Trigonal HfGeS3Se from first principles

HfGeS3Se was derived from Sn2S3Se (P3m1; itself made from SnS2 by substitution) by making a 1 + 1 superlattice of Sn and Ge (0001) planes, then replacing Sn by Hf.

We optimised the atoms and lattice with plane-wave PBE+D3(BJ) in GPAW, keeping the symmetry. For comparison we relaxed it with the machine-learned potential PET-MAD-S 1.6+D3(BJ).

Computing times, on virtual CPUs of a shared server
Method | k-points | One run
PBE+D3(BJ) (GPAW) | 13×13×4 | 2 min on 2 CPUs
PET-MAD-S 1.6+D3(BJ) | n/a | under 1 s on 1 CPU
One run is the wall time to compute the 6-atom cell from scratch, at fixed geometry with those k-points, plus any analysis of its bands, orbitals and charges, which differs between methods.

The formation energy's elemental references include the S8 molecule.

The crystal is trigonal (P3m1). Its primitive cell in POSCAR format:
HfGeS3Se
1.0
1.7688 -3.0637 0
-3.5377 0 0
0 0 -11.7357
S Se Ge Hf
3 1 1 1
Direct
0.6667 0.3333 0.2586
0 0 0.0069
0 0 0.4906
0.3333 0.6667 0.7378
0.3333 0.6667 0.3742
0.6667 0.3333 0.8819

Hf has 3 S at 2.51 and 3 Se at 2.65 Å; Ge has 6 S at 2.45 to 2.46 Å.

Property | Method and value
Formation energy (eV/atom) | PBE+D3(BJ) gives −0.915, PET-MAD-S 1.6+D3(BJ) gives −1.012
Volume per atom (Å³) | PBE+D3(BJ) gives 21.20, PET-MAD-S 1.6+D3(BJ) gives 21.76
Bulk modulus (GPa) | PET-MAD-S 1.6+D3(BJ) gives 36

It has no band gap in PBE+D3(BJ).

At 0 K, PET-MAD-S 1.6+D3(BJ) finds no imaginary vibration in a supercell of 24 atoms.